Relaxed structures: ScInAl2N4

Films of ScInAl2N4 with (11-20) faces were cut to different thicknesses. Each has the bulk's composition, and bare surfaces. The in-plane lattice was held at the bulk's, and all atoms relaxed.

ScInAl2N4 (P3m1), relaxed in r2SCAN (VASP):
{"group": "P3m1", "cell": {"a": 3.31, "c": 10.694}, "sites": [["Al", "1c", "2/3", "1/3", 0.5062], ["Al", "1c", "2/3", "1/3", 0.9979], ["In", "1a", 0, 0, 0.2514], ["N", "1a", 0, 0, 0.4575], ["N", "1a", 0, 0, 0.9467], ["N", "1c", "2/3", "1/3", 0.1728], ["N", "1c", "2/3", "1/3", 0.6806], ["Sc", "1a", 0, 0, 0.747]]}

The (11-20) surface of ScInAl2N4 (P3m1), 5.0 Å film, relaxed in r2SCAN (VASP):
24
Lattice="10.6941 0 0 0 5.7336 0 0 0 16.3077" pbc="T T F"
N 8.883 4.842 6.342
Sc 2.733 2.873 6.41
In 7.912 3.021 6.504
N 3.414 4.779 6.46
N 5.831 2.892 6.628
N 0.744 2.958 6.68
Al 5.162 4.582 6.792
Al 10.622 4.569 6.784
N 0.508 0.031 8.154
N 5.848 0.001 8.154
In 8.096 0.026 8.154
Al 0.084 1.945 8.154
N 3.393 1.928 8.154
Al 5.28 1.883 8.154
N 8.854 1.99 8.154
Sc 2.671 5.704 8.154
Al 5.162 4.582 9.515
Al 10.622 4.569 9.524
N 0.744 2.958 9.628
N 5.831 2.892 9.68
In 7.912 3.021 9.804
N 3.414 4.779 9.847
Sc 2.733 2.873 9.898
N 8.883 4.842 9.966

The (11-20) surface of ScInAl2N4 (P3m1), 5.0 Å film, relaxed in PBEsol (VASP):
24
Lattice="10.65 0 0 0 5.7292 0 0 0 16.3077" pbc="T T F"
N 8.839 4.848 6.331
Sc 2.729 2.87 6.42
In 7.877 3.027 6.516
N 3.382 4.775 6.465
N 5.801 2.881 6.612
N 0.753 2.949 6.671
Al 5.137 4.578 6.794
Al 10.583 4.563 6.784
N 0.516 0.034 8.154
N 5.832 0.006 8.154
In 8.068 0.022 8.154
Al 0.098 1.944 8.154
N 3.367 1.925 8.154
Al 5.26 1.883 8.154
N 8.817 1.986 8.154
Sc 2.658 5.698 8.154
Al 5.137 4.578 9.514
Al 10.583 4.563 9.524
N 0.753 2.949 9.636
N 5.801 2.881 9.696
In 7.877 3.027 9.792
N 3.382 4.775 9.842
Sc 2.729 2.87 9.888
N 8.839 4.848 9.977

The (11-20) surface of ScInAl2N4 (P3m1), 6.6 Å film, relaxed in r2SCAN (VASP):
32
Lattice="10.6941 0 0 0 5.7336 0 0 0 17.9616" pbc="T T F"
N 8.916 4.822 6.313
Sc 2.743 2.868 6.391
In 7.913 3.027 6.494
N 3.412 4.762 6.472
N 5.848 2.91 6.677
N 0.784 2.985 6.792
Al 5.14 4.569 6.899
Al 10.619 4.57 6.885
In 8.047 0.015 8.039
Al 0.029 1.924 8.122
N 3.415 1.913 8.106
Al 5.288 1.869 8.122
N 8.825 1.971 8.093
Sc 2.664 5.714 8.124
N 0.512 0.041 8.17
N 5.836 5.73 8.181
Sc 2.664 2.847 9.838
N 0.512 2.908 9.791
N 5.836 2.863 9.781
Al 5.288 4.736 9.84
Al 0.029 4.79 9.839
In 8.047 2.882 9.923
N 3.415 4.78 9.855
N 8.825 4.838 9.869
Al 5.14 1.702 11.063
Al 10.619 1.703 11.076
N 0.784 0.118 11.169
N 5.848 0.043 11.284
In 7.913 0.16 11.468
N 3.412 1.895 11.489
Sc 2.743 0.001 11.571
N 8.916 1.955 11.649

The (11-20) surface of ScInAl2N4 (P3m1), 6.6 Å film, relaxed in PBEsol (VASP):
32
Lattice="10.65 0 0 0 5.7292 0 0 0 17.9616" pbc="T T F"
N 8.873 4.829 6.304
Sc 2.739 2.867 6.401
In 7.875 3.036 6.508
N 3.376 4.761 6.484
N 5.813 2.897 6.656
N 0.791 2.974 6.78
Al 5.112 4.563 6.905
Al 10.581 4.563 6.887
In 8.018 0.013 8.041
Al 0.041 1.921 8.123
N 3.391 1.913 8.107
Al 5.27 1.868 8.122
N 8.787 1.969 8.093
Sc 2.655 5.712 8.133
N 0.522 0.041 8.175
N 5.818 5.727 8.187
Sc 2.655 2.847 9.829
N 0.522 2.905 9.786
N 5.818 2.863 9.775
Al 5.27 4.733 9.839
Al 0.041 4.785 9.839
In 8.018 2.878 9.921
N 3.391 4.777 9.854
N 8.787 4.833 9.868
Al 5.112 1.699 11.056
Al 10.581 1.698 11.075
N 0.791 0.109 11.182
N 5.813 0.033 11.306
In 7.875 0.171 11.453
N 3.376 1.896 11.477
Sc 2.739 0.002 11.561
N 8.873 1.964 11.658

The (11-20) surface of ScInAl2N4 (P3m1), 8.3 Å film, relaxed in r2SCAN (VASP):
40
Lattice="10.6941 0 0 0 5.7336 0 0 0 19.6155" pbc="T T F"
N 8.937 4.825 6.292
Sc 2.742 2.867 6.375
N 3.434 4.759 6.431
In 7.927 3.03 6.458
N 5.868 2.907 6.715
N 0.798 2.987 6.824
Al 5.15 4.563 6.904
Al 10.625 4.567 6.906
In 8.038 0.013 8.013
N 8.839 1.956 8.046
N 3.404 1.912 8.09
Sc 2.675 5.712 8.073
N 0.524 0.037 8.217
N 5.828 0.002 8.205
Al 0.039 1.93 8.182
Al 5.278 1.882 8.181
N 5.785 2.844 9.808
N 0.512 2.877 9.808
Sc 2.679 2.859 9.808
In 7.999 2.854 9.808
N 3.405 4.795 9.808
Al 5.285 4.757 9.808
N 8.779 4.822 9.808
Al 10.671 4.786 9.808
N 0.524 0.037 11.398
N 5.828 0.002 11.411
Al 0.039 1.93 11.433
Al 5.278 1.882 11.434
N 3.404 1.912 11.525
Sc 2.675 5.712 11.542
In 8.038 0.013 11.602
N 8.839 1.956 11.57
Al 5.15 4.563 12.711
Al 10.625 4.567 12.709
N 0.798 2.987 12.791
N 5.868 2.907 12.9
Sc 2.742 2.867 13.241
In 7.927 3.03 13.157
N 3.434 4.759 13.184
N 8.937 4.825 13.323

The (11-20) surface of ScInAl2N4 (P3m1), 8.3 Å film, relaxed in PBEsol (VASP):
40
Lattice="10.65 0 0 0 5.7292 0 0 0 19.6155" pbc="T T F"
N 8.892 4.832 6.282
Sc 2.738 2.865 6.387
N 3.396 4.757 6.444
In 7.887 3.04 6.475
N 5.831 2.894 6.696
N 0.804 2.977 6.814
Al 5.121 4.558 6.91
Al 10.584 4.56 6.906
In 8.009 0.012 8.014
N 8.801 1.954 8.048
N 3.377 1.911 8.096
Sc 2.664 5.709 8.084
N 0.533 0.038 8.218
N 5.81 0.004 8.206
Al 0.052 1.927 8.182
Al 5.257 1.88 8.182
N 5.766 2.843 9.808
N 0.526 2.876 9.808
Sc 2.674 2.86 9.808
In 7.971 2.851 9.808
N 3.383 4.792 9.808
Al 5.269 4.753 9.808
N 8.742 4.818 9.808
Al 10.639 4.779 9.808
N 0.533 0.038 11.397
N 5.81 0.004 11.409
Al 0.052 1.927 11.433
Al 5.257 1.88 11.433
N 3.377 1.911 11.519
Sc 2.664 5.709 11.532
In 8.009 0.012 11.601
N 8.801 1.954 11.568
Al 5.121 4.558 12.706
Al 10.584 4.56 12.709
N 0.804 2.977 12.802
N 5.831 2.894 12.919
In 7.887 3.04 13.14
Sc 2.738 2.865 13.228
N 3.396 4.757 13.172
N 8.892 4.832 13.334
